Relaxed structures: CdHgZn2Te4

The amount of Se in CdHgZn2Te4 was varied, by putting it in place of one Te atom (next to 2 Hg and 2 Zn) in cells of 32, 16 and 8 atoms. In each cell the atoms and the lattice relaxed.

CdHgZn2Te4 (P-4m2), relaxed in HSE06 (our DFT code):
{"group": "P-4m2", "cell": {"a": 4.483, "c": 12.76}, "sites": [["Cd", "1d", 0, 0, 0.5], ["Hg", "1a", 0, 0, 0], ["Te", "2g", 0, 0.5, 0.1345], ["Te", "2g", 0, 0.5, 0.6347], ["Zn", "2f", 0.5, 0.5, 0.2497]]}

CdHgZn2Te4 (P-4m2), relaxed in optB88-vdW+U (VASP):
{"group": "P-4m2", "cell": {"a": 4.496, "c": 12.827}, "sites": [["Cd", "1d", 0, 0, 0.5], ["Hg", "1a", 0, 0, 0], ["Te", "2g", 0, 0.5, 0.137], ["Te", "2g", 0, 0.5, 0.6352], ["Zn", "2f", 0.5, 0.5, 0.2506]]}

CdHgZn2Te4 (P-4m2), relaxed in r2SCAN+D3(BJ)-ATM (our DFT code):
{"group": "P-4m2", "cell": {"a": 4.445, "c": 12.699}, "sites": [["Cd", "1d", 0, 0, 0.5], ["Hg", "1a", 0, 0, 0], ["Te", "2g", 0, 0.5, 0.1359], ["Te", "2g", 0, 0.5, 0.6352], ["Zn", "2f", 0.5, 0.5, 0.25]]}

CdHgZn2Te4 (P-4m2), relaxed in optB88-vdW (CP2K):
{"group": "P-4m2", "cell": {"a": 4.542, "c": 12.967}, "sites": [["Cd", "1d", 0, 0, 0.5], ["Hg", "1a", 0, 0, 0], ["Te", "2g", 0, 0.5, 0.1364], ["Te", "2g", 0, 0.5, 0.6349], ["Zn", "2f", 0.5, 0.5, 0.25]]}

Se substituting for Te (next to 2 Hg and 2 Zn) in CdHgZn2Te4 (P-4m2), 6.25% Se, relaxed in HSE06 (our DFT code):
32
Lattice="0 8.9342 0 -8.927 0 0 4.4635 -4.4671 12.7042" pbc="T T T"
Hg -4.464 0.022 0.004
Hg -4.464 4.445 0.004
Hg 0 0.059 0.075
Hg 0 4.408 0.075
Te -4.464 2.234 1.73
Se 0 2.234 1.709
Te -4.464 6.701 1.703
Te 0 6.701 1.718
Zn -6.817 2.234 3.086
Zn -2.11 2.234 3.086
Zn -6.692 6.701 3.18
Zn -2.235 6.701 3.18
Te -6.72 0.024 4.612
Te -2.207 0.024 4.612
Te -6.72 4.443 4.612
Te -2.207 4.443 4.612
Cd -4.464 0.028 6.307
Cd -4.464 4.439 6.307
Cd 0 0.009 6.367
Cd 0 4.458 6.367
Te -4.464 -2.234 8.008
Te 0 -2.234 8.069
Te -4.464 2.234 8.064
Te 0 2.234 8.108
Zn -2.25 -2.234 9.52
Zn 2.25 -2.234 9.52
Zn -2.251 2.234 9.57
Zn 2.251 2.234 9.57
Te -2.253 -0.02 11.021
Te 2.253 -0.02 11.021
Te -2.253 4.487 11.021
Te 2.253 4.487 11.021

Se substituting for Te (next to 2 Hg and 2 Zn) in CdHgZn2Te4 (P-4m2), 6.25% Se, relaxed in PBEsol (our DFT code):
32
Lattice="0 8.8335 0 -8.8254 0 0 4.4127 -4.4167 12.566" pbc="T T T"
Hg -4.413 0.023 0.001
Hg -4.413 4.394 0.001
Hg 0 0.062 0.08
Hg 0 4.355 0.08
Te -4.413 2.208 1.728
Se 0 2.208 1.705
Te -4.413 6.625 1.696
Te 0 6.625 1.715
Zn -6.738 2.208 3.057
Zn -2.088 2.208 3.057
Zn -6.614 6.625 3.151
Zn -2.211 6.625 3.151
Te -6.645 0.025 4.558
Te -2.18 0.025 4.558
Te -6.645 4.392 4.558
Te -2.18 4.392 4.558
Cd -4.413 0.031 6.236
Cd -4.413 4.386 6.236
Cd 0 0.011 6.3
Cd 0 4.406 6.3
Te -4.413 -2.208 7.917
Te 0 -2.208 7.985
Te -4.413 2.208 7.98
Te 0 2.208 8.028
Zn -2.226 -2.208 9.408
Zn 2.226 -2.208 9.408
Zn -2.227 2.208 9.464
Zn 2.227 2.208 9.464
Te -2.23 -0.021 10.886
Te 2.23 -0.021 10.886
Te -2.23 4.438 10.886
Te 2.23 4.438 10.886

Se substituting for Te (next to 2 Hg and 2 Zn) in CdHgZn2Te4 (P-4m2), 6.25% Se, relaxed in r2SCAN (our DFT code):
32
Lattice="0 8.9035 0 -8.8941 0 0 4.447 -4.4517 12.7012" pbc="T T T"
Hg -4.447 0.023 0.002
Hg -4.447 4.428 0.002
Hg 0 0.062 0.079
Hg 0 4.39 0.079
Te -4.447 2.226 1.745
Se 0 2.226 1.732
Te -4.447 6.678 1.716
Te 0 6.678 1.733
Zn -6.791 2.226 3.09
Zn -2.103 2.226 3.09
Zn -6.666 6.678 3.182
Zn -2.228 6.678 3.182
Te -6.696 0.024 4.603
Te -2.198 0.024 4.603
Te -6.696 4.428 4.603
Te -2.198 4.428 4.603
Cd -4.447 0.03 6.303
Cd -4.447 4.422 6.303
Cd 0 0.01 6.367
Cd 0 4.441 6.367
Te -4.447 -2.226 8.009
Te 0 -2.226 8.074
Te -4.447 2.226 8.068
Te 0 2.226 8.116
Zn -2.242 -2.226 9.513
Zn 2.242 -2.226 9.513
Zn -2.245 2.226 9.566
Zn 2.245 2.226 9.566
Te -2.247 -0.021 11.002
Te 2.247 -0.021 11.002
Te -2.247 4.473 11.002
Te 2.247 4.473 11.002

Se substituting for Te (next to 2 Hg and 2 Zn) in CdHgZn2Te4 (P-4m2), 6.25% Se, relaxed in r2SCAN+D3(BJ)-ATM (our DFT code):
32
Lattice="0 8.8597 0 -8.8503 0 0 4.4251 -4.4299 12.6435" pbc="T T T"
Hg -4.425 0.023 0
Hg -4.425 4.407 0
Hg 0 0.063 0.082
Hg 0 4.367 0.082
Te -4.425 2.215 1.738
Se 0 2.215 1.725
Te -4.425 6.645 1.709
Te 0 6.645 1.726
Zn -6.756 2.215 3.075
Zn -2.094 2.215 3.075
Zn -6.633 6.645 3.169
Zn -2.217 6.645 3.169
Te -6.664 0.025 4.582
Te -2.186 0.025 4.582
Te -6.664 4.405 4.582
Te -2.186 4.405 4.582
Cd -4.425 0.031 6.273
Cd 0 0.012 6.339
Cd -4.425 4.399 6.273
Cd 0 4.418 6.339
Te -4.425 -2.215 7.97
Te 0 -2.215 8.037
Te -4.425 2.215 8.032
Te 0 2.215 8.082
Zn -2.232 -2.215 9.468
Zn 2.232 -2.215 9.468
Zn -2.234 2.215 9.525
Zn 2.234 2.215 9.525
Te -2.238 -0.022 10.951
Te 2.238 -0.022 10.951
Te -2.238 4.451 10.951
Te 2.238 4.451 10.951

Se substituting for Te (next to 2 Hg and 2 Zn) in CdHgZn2Te4 (P-4m2), 6.25% Se, relaxed in optB88-vdW (CP2K):
32
Lattice="0 9.0531 0 -9.0459 0 0 4.523 -4.5266 12.9114" pbc="T T T"
Hg -4.523 0.028 0.003
Hg -4.523 4.499 0.003
Hg 0 0.075 0.085
Hg 0 4.452 0.085
Te -4.523 2.263 1.793
Se 0 2.263 1.775
Te -4.523 6.79 1.753
Te 0 6.79 1.766
Zn -6.908 2.263 3.155
Zn -2.138 2.263 3.155
Zn -6.783 6.79 3.236
Zn -2.262 6.79 3.236
Te -6.812 0.022 4.686
Te -2.234 0.022 4.686
Te -6.812 4.505 4.686
Te -2.234 4.505 4.686
Cd -4.523 0.025 6.406
Cd -4.523 4.501 6.406
Cd 0 0.002 6.473
Cd 0 4.525 6.473
Te -4.523 -2.263 8.139
Te 0 -2.263 8.211
Te -4.523 2.263 8.187
Te 0 2.263 8.235
Zn -2.282 -2.263 9.673
Zn 2.282 -2.263 9.673
Zn -2.281 2.263 9.702
Zn 2.281 2.263 9.702
Te -2.287 -0.017 11.174
Te 2.287 -0.017 11.174
Te -2.287 4.543 11.174
Te 2.287 4.543 11.174

Se substituting for Te (next to 2 Hg and 2 Zn) in CdHgZn2Te4 (P-4m2), 12.5% Se, relaxed in HSE06 (our DFT code):
16
Lattice="-4.4421 4.4477 0 -4.4421 -4.4477 0 0 -4.4477 12.6618" pbc="T T T"
Hg -4.442 -4.404 0.079
Hg -4.442 -0.044 0.079
Se -4.442 -2.224 1.701
Te -4.442 2.224 1.733
Zn -6.538 -2.224 3.083
Zn -2.346 -2.224 3.083
Te -6.663 0 4.567
Te -2.221 0 4.567
Cd -4.442 -4.488 6.301
Cd -4.442 0.04 6.301
Te -4.442 -2.224 7.997
Te -4.442 -6.672 8.072
Zn -6.631 -2.224 9.526
Zn -2.253 -2.224 9.526
Te -6.663 -4.448 11.009
Te -2.221 -4.448 11.009

Se substituting for Te (next to 2 Hg and 2 Zn) in CdHgZn2Te4 (P-4m2), 12.5% Se, relaxed in PBEsol (our DFT code):
16
Lattice="-4.3896 4.3961 0 -4.3896 -4.3961 0 0 -4.3961 12.5289" pbc="T T T"
Hg -4.39 -4.348 0.081
Hg -4.39 -0.048 0.081
Se -4.39 -2.198 1.696
Te -4.39 2.198 1.73
Zn -6.462 -2.198 3.056
Zn -2.317 -2.198 3.056
Te -6.584 0 4.515
Te -2.195 0 4.515
Cd -4.39 -4.442 6.235
Cd -4.39 0.046 6.235
Te -4.39 -2.198 7.908
Te -4.39 -6.594 7.997
Zn -6.548 -2.198 9.421
Zn -2.232 -2.198 9.421
Te -6.584 -4.396 10.879
Te -2.195 -4.396 10.879

Se substituting for Te (next to 2 Hg and 2 Zn) in CdHgZn2Te4 (P-4m2), 12.5% Se, relaxed in r2SCAN (our DFT code):
16
Lattice="-4.4244 4.4322 0 -4.4244 -4.4322 0 0 -4.4322 12.6598" pbc="T T T"
Hg -4.424 -4.386 0.081
Hg -4.424 -0.046 0.081
Se -4.424 -2.216 1.722
Te -4.424 2.216 1.746
Zn -6.512 -2.216 3.086
Zn -2.337 -2.216 3.086
Te -6.637 0 4.558
Te -2.212 0 4.558
Cd -4.424 -4.475 6.299
Cd -4.424 0.043 6.299
Te -4.424 -2.216 7.999
Te -4.424 -6.648 8.079
Zn -6.602 -2.216 9.521
Zn -2.247 -2.216 9.521
Te -6.637 -4.432 10.991
Te -2.212 -4.432 10.991

Se substituting for Te (next to 2 Hg and 2 Zn) in CdHgZn2Te4 (P-4m2), 12.5% Se, relaxed in r2SCAN+D3(BJ)-ATM (our DFT code):
16
Lattice="-4.4029 4.4106 0 -4.4029 -4.4106 0 0 -4.4106 12.604" pbc="T T T"
Hg -4.403 -4.362 0.082
Hg -4.403 -0.049 0.082
Se -4.403 -2.205 1.715
Te -4.403 2.205 1.738
Zn -6.482 -2.205 3.072
Zn -2.324 -2.205 3.072
Te -6.604 0 4.537
Te -2.201 0 4.537
Cd -4.403 -4.456 6.271
Cd -4.403 0.046 6.271
Te -4.403 -6.616 8.047
Te -4.403 -2.205 7.961
Zn -6.568 -2.205 9.479
Zn -2.238 -2.205 9.479
Te -6.604 -4.411 10.942
Te -2.201 -4.411 10.942

Se substituting for Te (next to 2 Hg and 2 Zn) in CdHgZn2Te4 (P-4m2), 12.5% Se, relaxed in optB88-vdW (CP2K):
16
Lattice="-4.4952 4.5063 0 -4.4952 -4.5063 0 0 -4.5063 12.8746" pbc="T T T"
Hg -4.495 -4.459 0.086
Hg -4.495 -0.047 0.086
Se -4.495 -2.253 1.757
Te -4.495 2.253 1.791
Zn -6.609 -2.253 3.154
Zn -2.381 -2.253 3.154
Te -6.743 0 4.64
Te -2.248 0 4.64
Cd -4.495 -4.547 6.404
Cd -4.495 0.041 6.404
Te -4.495 -2.253 8.128
Te -4.495 -6.759 8.202
Zn -6.716 -2.253 9.674
Zn -2.274 -2.253 9.674
Te -6.743 -4.506 11.165
Te -2.248 -4.506 11.165

Se substituting for Te (next to 2 Hg and 2 Zn) in CdHgZn2Te4 (P-4m2), 25% Se, relaxed in HSE06 (our DFT code):
8
Lattice="4.4044 0 0 0 4.4234 0 0 0 12.5297" pbc="T T T"
Hg 0 0 0.161
Se 0 2.212 1.704
Zn 2.202 2.212 2.975
Te 2.202 0 4.458
Cd 0 0 6.205
Te 0 2.212 7.949
Zn 2.202 2.212 9.456
Te 2.202 0 10.946

Se substituting for Te (next to 2 Hg and 2 Zn) in CdHgZn2Te4 (P-4m2), 25% Se, relaxed in PBEsol (our DFT code):
8
Lattice="4.3539 0 0 0 4.3755 0 0 0 12.3903" pbc="T T T"
Hg 0 0 0.164
Se 0 2.188 1.7
Zn 2.177 2.188 2.946
Te 2.177 0 4.403
Cd 0 0 6.136
Te 0 2.188 7.862
Zn 2.177 2.188 9.346
Te 2.177 0 10.809

Se substituting for Te (next to 2 Hg and 2 Zn) in CdHgZn2Te4 (P-4m2), 25% Se, relaxed in r2SCAN (our DFT code):
8
Lattice="4.3869 0 0 0 4.4111 0 0 0 12.5157" pbc="T T T"
Hg 0 0 0.165
Se 0 2.206 1.72
Zn 2.193 2.206 2.973
Te 2.193 0 4.442
Cd 0 0 6.197
Te 0 2.206 7.945
Zn 2.193 2.206 9.443
Te 2.193 0 10.919

Se substituting for Te (next to 2 Hg and 2 Zn) in CdHgZn2Te4 (P-4m2), 25% Se, relaxed in optB88-vdW+U (VASP):
8
Lattice="4.4174 0 0 0 4.4419 0 0 0 12.5808" pbc="T T T"
Hg 0 0 0.166
Se 0 2.221 1.75
Zn 2.209 2.221 2.997
Te 2.209 0 4.465
Cd 0 0 6.228
Te 0 2.221 7.985
Zn 2.209 2.221 9.483
Te 2.209 0 10.959

Se substituting for Te (next to 2 Hg and 2 Zn) in CdHgZn2Te4 (P-4m2), 25% Se, relaxed in r2SCAN+D3(BJ)-ATM (our DFT code):
8
Lattice="4.3664 0 0 0 4.3905 0 0 0 12.459" pbc="T T T"
Hg 0 0 0.166
Se 0 2.195 1.713
Zn 2.183 2.195 2.958
Te 2.183 0 4.421
Cd 0 0 6.169
Te 0 2.195 7.91
Zn 2.183 2.195 9.401
Te 2.183 0 10.869

Se substituting for Te (next to 2 Hg and 2 Zn) in CdHgZn2Te4 (P-4m2), 25% Se, relaxed in optB88-vdW (CP2K):
8
Lattice="4.4509 0 0 0 4.4835 0 0 0 12.754" pbc="T T T"
Hg 0 0 0.175
Se 0 2.242 1.757
Zn 2.225 2.242 3.041
Te 2.225 0 4.526
Cd 0 0 6.31
Te 0 2.242 8.087
Zn 2.225 2.242 9.626
Te 2.225 0 11.116
